Relaxed structures: ZrGeO4

In ZrGeO4, one Ge atom in 4 was replaced by Ti or Ga. All runs used one cell of 24 atoms, in which the atoms and the lattice relaxed.

Ti substituting for Ge in ZrGeO4 (I41/a), 1 in 4, relaxed in PBEsol (VASP):
24
Lattice="-2.445 -2.444 -5.2504 2.445 2.444 -5.2504 4.8946 -4.8925 0" pbc="T T T"
O 3.618 -4.038 -9.637
O 1.277 -0.887 -9.598
Ti 0.001 -2.445 -7.871
Zr 2.446 -0.001 -7.852
O 4.044 -3.756 -7.011
O 0.867 -1.085 -6.98
O 3.341 -6.069 -6.15
O 1.556 -3.714 -6.15
O 3.293 -1.166 -6.117
O 1.599 1.163 -6.117
Zr 4.901 -4.866 -5.252
Zr 4.886 -0.029 -5.252
Ge 2.425 -2.451 -5.247
Ge -2.423 -2.44 -5.247
O 3.724 -3.301 -4.387
O 1.171 -1.559 -4.348
O 3.753 -5.747 -3.504
O 1.144 -4.036 -3.504
O 3.812 -0.868 -3.509
O 1.08 0.866 -3.509
Ge 2.448 -4.891 -2.634
Zr 4.893 -2.447 -2.647
O 3.298 -3.583 -1.761
O 1.58 -1.361 -1.73

Ga substituting for Ge in ZrGeO4 (I41/a), 1 in 4, spin-polarized, relaxed in PBEsol (VASP):
24
Lattice="-2.4474 -2.4471 -5.2564 2.4474 2.4471 -5.2564 4.8948 -4.8942 0" pbc="T T T"
O 3.626 -4.039 -9.64
O 1.31 -0.848 -9.632
Ga 0 -2.447 -7.877
Zr 2.447 0 -7.854
O 4.052 -3.75 -7.014
O 0.866 -1.068 -6.979
O 3.307 -6.028 -6.137
O 1.588 -3.76 -6.137
O 3.287 -1.179 -6.128
O 1.607 1.179 -6.128
Ge 2.42 -2.461 -5.256
Ge -2.42 -2.433 -5.256
Zr 0.021 0.019 -5.256
Zr 4.874 -0.019 -5.256
O 3.716 -3.303 -4.384
O 1.138 -1.599 -4.375
O 3.754 -5.744 -3.505
O 1.141 -4.045 -3.505
O 3.823 -0.862 -3.528
O 1.072 0.862 -3.528
Zr 4.895 -2.447 -2.658
Ge 2.447 -4.894 -2.639
O 3.29 -3.591 -1.757
O 1.582 -1.379 -1.723
